HfNbS3Te (P3m1)

This crystal was built from HfZrS3Te (P3m1; itself made from HfS2 by substitution) by replacing Zr by Nb.

Method
Structure relaxed by r2SCAN+rVV10 in the program VASP. Also run on that structure: the hybrid HSE06 (VASP) and RPA@r2SCAN (VASP). Relaxed separately: rev-vdW-DF2 (VASP).

Computing times, on virtual CPUs of a shared Intel Xeon server
Method | k-points | One run
r2SCAN+rVV10 (VASP) | 11×11×3 | not given
rev-vdW-DF2 (VASP) | 11×11×3 | not given
MS-PBEl (VASP) | 11×11×3 | not given
r2SCAN (VASP) | 11×11×3 | not given
HSE06 (VASP) | 12×12×4 | not given
RPA@r2SCAN (VASP) | n/a | not given
PBEsol+DMFT (w2dynamics) | 10×10×4 | 7.7 min on 8 CPUs
One run is the wall time to compute the 6-atom cell from scratch, at fixed geometry with those k-points, plus any analysis of its bands, orbitals and charges, which differs between methods. HSE06 (VASP) takes its exact exchange from every second k-point along each axis. The RPA's time for a cell covers about twenty starts of its program, on the primitive cell and several k-meshes, which count as one run. DMFT's k-points and times are for primitive cells, which can have fewer atoms, and one run covers its bands and all the iterations of its loop.

The formation energy's elemental references include the S8 molecule. The RPA's numerical error is about 5 meV per atom in a crystal with a clear gap and 15 in one without, or at times three times that, so it doesn't resolve smaller differences. HSE06 tends to make a metal's bands too wide and its moments too large, so a GGA is often nearer to measurement. The density of states is a broadened average over interpolated bands, and can be 20% or more from the value at the Fermi level itself.

Structure
data_HfNbS3Te
_symmetry_space_group_name_H-M 'P3m1'
_symmetry_Int_Tables_number 156
_cell_length_a 3.571
_cell_length_b 3.571
_cell_length_c 12.29
_cell_angle_alpha 90
_cell_angle_beta 90
_cell_angle_gamma 120
loop_
_atom_site_label
_atom_site_fract_x
_atom_site_fract_y
_atom_site_fract_z
S1 0.6667 0.3333 0.1093
S2 0 0 0.8744
S3 0.6667 0.3333 0.6374
Nb1 0.3333 0.6667 0.9917
Te1 0 0 0.363
Hf1 0.3333 0.6667 0.5242

Properties
Property | Method and value
Formation energy (eV/atom) | r2SCAN+rVV10 gives −1.264, rev-vdW-DF2 gives −1.162, RPA@r2SCAN gives −1.202
Volume per atom (Å³) | r2SCAN+rVV10 gives 22.62, rev-vdW-DF2 gives 22.07
Density of states at E_F (states/eV per atom) | r2SCAN+rVV10 gives 0.50, HSE06 gives 0.32, rev-vdW-DF2 gives 0.59

It has no band gap in r2SCAN+rVV10. It has none in HSE06 either. With 14×14×4 k-points in place of 11×11×3, r2SCAN+rVV10 gives a density of states at E_F of 0.54 states/eV per atom. Dynamical mean-field theory (PBEsol+DMFT in w2dynamics; U = 3 eV and J = 0.48 eV on Nb d; a static U of 3 eV on S p and 2 eV on Te p) describes the paramagnet at 600 K. Such results depend on U and J, and some true Mott insulators stay metals. The paramagnet is a Fermi liquid. It has a mass enhancement of 1.2 and no large unscreened d moment.